Relaxed structures: TiIr4Zn2Ga

In TiIr4Zn2Ga, one Ti atom in 4 was replaced by Nb or Hf. All runs used one cell of 32 atoms, in which the atoms and the lattice relaxed.

TiIr4Zn2Ga (P4/mmm), relaxed in SOGGA (VASP):
{"group": "P4/mmm", "cell": {"a": 4.241, "c": 6.034}, "sites": [["Ga", "1d", 0.5, 0.5, 0.5], ["Ir", "4i", 0, 0.5, 0.2535], ["Ti", "1a", 0, 0, 0], ["Zn", "1b", 0, 0, 0.5], ["Zn", "1c", 0.5, 0.5, 0]]}

Nb substituting for Ti in TiIr4Zn2Ga (P4/mmm), 1 in 4, relaxed in r2SCAN (our DFT code):
{"group": "I4/mmm", "cell": {"a": 8.545, "c": 12.206}, "sites": [["Ga", "8f", 0.25, 0.25, 0.25], ["Ir", "16n", 0, 0.2504, 0.3732], ["Ir", "16n", 0, 0.2515, 0.1279], ["Nb", "2a", 0, 0, 0], ["Ti", "2b", 0, 0, 0.5], ["Ti", "4c", 0, 0.5, 0], ["Zn", "4d", 0, 0.5, 0.25], ["Zn", "4e", 0, 0, 0.2511], ["Zn", "8h", 0.2491, 0.2491, 0.5]]}

Nb substituting for Ti in TiIr4Zn2Ga (P4/mmm), 1 in 4, relaxed in PBEsol (our DFT code):
{"group": "I4/mmm", "cell": {"a": 8.509, "c": 12.176}, "sites": [["Ga", "8f", 0.25, 0.25, 0.25], ["Ir", "16n", 0, 0.2504, 0.3732], ["Ir", "16n", 0, 0.2515, 0.1279], ["Nb", "2a", 0, 0, 0], ["Ti", "2b", 0, 0, 0.5], ["Ti", "4c", 0, 0.5, 0], ["Zn", "4d", 0, 0.5, 0.25], ["Zn", "4e", 0, 0, 0.251], ["Zn", "8h", 0.2493, 0.2493, 0.5]]}

Nb substituting for Ti in TiIr4Zn2Ga (P4/mmm), 1 in 4, relaxed in SOGGA (VASP):
{"group": "I4/mmm", "cell": {"a": 8.488, "c": 12.14}, "sites": [["Ga", "8f", 0.25, 0.25, 0.25], ["Ir", "16n", 0, 0.2504, 0.3733], ["Ir", "16n", 0, 0.2515, 0.1278], ["Nb", "2a", 0, 0, 0], ["Ti", "2b", 0, 0, 0.5], ["Ti", "4c", 0, 0.5, 0], ["Zn", "4d", 0, 0.5, 0.25], ["Zn", "4e", 0, 0, 0.2509], ["Zn", "8h", 0.2494, 0.2494, 0.5]]}

Hf substituting for Ti in TiIr4Zn2Ga (P4/mmm), 1 in 4, relaxed in r2SCAN (our DFT code):
{"group": "I4/mmm", "cell": {"a": 8.567, "c": 12.199}, "sites": [["Ga", "8f", 0.25, 0.25, 0.25], ["Hf", "2a", 0, 0, 0], ["Ir", "16n", 0, 0.2498, 0.3737], ["Ir", "16n", 0, 0.2544, 0.1296], ["Ti", "2b", 0, 0, 0.5], ["Ti", "4c", 0, 0.5, 0], ["Zn", "4d", 0, 0.5, 0.25], ["Zn", "4e", 0, 0, 0.2504], ["Zn", "8h", 0.2499, 0.2499, 0]]}

Hf substituting for Ti in TiIr4Zn2Ga (P4/mmm), 1 in 4, relaxed in PBEsol (our DFT code):
{"group": "I4/mmm", "cell": {"a": 8.533, "c": 12.161}, "sites": [["Ga", "8f", 0.25, 0.25, 0.25], ["Hf", "2a", 0, 0, 0], ["Ir", "16n", 0, 0.2497, 0.3738], ["Ir", "16n", 0, 0.2545, 0.1296], ["Ti", "2b", 0, 0, 0.5], ["Ti", "4c", 0, 0.5, 0], ["Zn", "4d", 0, 0.5, 0.25], ["Zn", "4e", 0, 0, 0.2503], ["Zn", "8h", 0.2498, 0.2498, 0]]}

Hf substituting for Ti in TiIr4Zn2Ga (P4/mmm), 1 in 4, relaxed in SOGGA (VASP):
{"group": "I4/mmm", "cell": {"a": 8.51, "c": 12.126}, "sites": [["Ga", "8f", 0.25, 0.25, 0.25], ["Hf", "2a", 0, 0, 0], ["Ir", "16n", 0, 0.2497, 0.3738], ["Ir", "16n", 0, 0.2542, 0.1295], ["Ti", "2b", 0, 0, 0.5], ["Ti", "4c", 0, 0.5, 0], ["Zn", "4d", 0, 0.5, 0.25], ["Zn", "4e", 0, 0, 0.2502], ["Zn", "8h", 0.2497, 0.2497, 0]]}
